Relaxed structures: Si2CGe

One point defect at a time was put into Si2CGe: Si-on-C antisite; C-on-Ge antisite; Li interstitial. The perfect cell has 32 atoms. Its lattice was held, and the atoms relaxed.

A neutral C-on-Ge antisite in Si2CGe (P-4m2), 32-atom cell, relaxed in PBEsol:
{"group": "I-42m", "cell": {"a": 9.648, "c": 10.228}, "sites": [["C", "2a", 0, 0, 0], ["C", "16j", 0.0019, 0.2437, 0.7595], ["Ge", "2b", 0, 0, 0.5], ["Ge", "4c", 0, 0.5, 0], ["Ge", "8i", 0.2499, 0.2499, 0.0019], ["Si", "8i", 0.1083, 0.1083, 0.1261], ["Si", "8i", 0.1246, 0.1246, 0.6558], ["Si", "16j", 0.1236, 0.369, 0.3431]]}

A neutral Li interstitial in Si2CGe (P-4m2), 32-atom cell, relaxed in PBEsol:
{"group": "I-42m", "cell": {"a": 9.648, "c": 10.228}, "sites": [["C", "4d", 0, 0.5, 0.25], ["C", "4e", 0, 0, 0.2439], ["C", "8i", 0.2476, 0.2476, 0.2485], ["Ge", "8f", 0, 0.2556, 0], ["Ge", "8g", 0, 0.2478, 0.5], ["Li", "2a", 0, 0, 0], ["Si", "8i", 0.1233, 0.1233, 0.3452], ["Si", "8i", 0.131, 0.131, 0.8461], ["Si", "16j", 0.1235, 0.3744, 0.6528]]}
